Computed properties of Sn2SiGeSe8 (P-1)

Sn2SiGeSe8 was built from SnGeSe4 (P21/c; itself made from SnO2 by substitution) by replacing 50% of the Ge by Si in an ordered pattern.

Method
Structure relaxed by PBEsol in the program VASP. Also run on that structure: r2SCAN (VASP). Relaxed separately: the machine-learned potential MACE-MPA-0.

Computing times, on virtual CPUs of a shared server
Method | k-points | One run
PBEsol (VASP) | 5×5×5 | 2 min on 6 CPUs
r2SCAN (VASP) | 5×5×5 | 3.4 min on 4 CPUs
MACE-MPA-0 | n/a | under 1 s on 1 CPU
One run is the wall time to compute the 12-atom cell from scratch, at fixed geometry with those k-points, plus any analysis of its bands, orbitals and charges, which differs between methods.

A machine-learned potential finds that this structure, once disturbed, distorts and gains at least 83 meV per atom. The density of states is a broadened average over interpolated bands, and can be 20% or more from the value at the Fermi level itself.

Properties
Formation energy (eV/atom): PBEsol gives −0.154, MACE-MPA-0 gives −0.162
Volume per atom (Å³): PBEsol gives 24.40, MACE-MPA-0 gives 26.07
Bulk modulus (GPa): MACE-MPA-0 gives 42
Density of states within 0.4 eV of E_F (states/eV per atom): PBEsol gives 0.25, r2SCAN gives 0.21

It has no band gap in PBEsol, and the states at the Fermi level are mainly Se p.

Stability
At 0 K, MACE-MPA-0 finds it unstable, with imaginary vibration at the zone centre (down to 155i cm⁻¹).

Structure
The crystal is triclinic (P-1). Its primitive cell in POSCAR format:
Sn2SiGeSe8
1.0
-0.1037 6.4198 -0.0486
-6.4773 0.1028 0.2158
-0.227 0.6274 7.0446
Si Ge Se Sn
1 1 8 2
Direct
0.5 0.5 0
0.5 0 0.5
0.1194 0.9194 0.3861
0.8621 0.4229 0.1128
0.4404 0.1309 0.8819
0.5774 0.6004 0.6752
0.4226 0.3996 0.3248
0.5596 0.8691 0.1181
0.1379 0.5771 0.8872
0.8806 0.0806 0.6139
0 0.5 0.5
0 0 0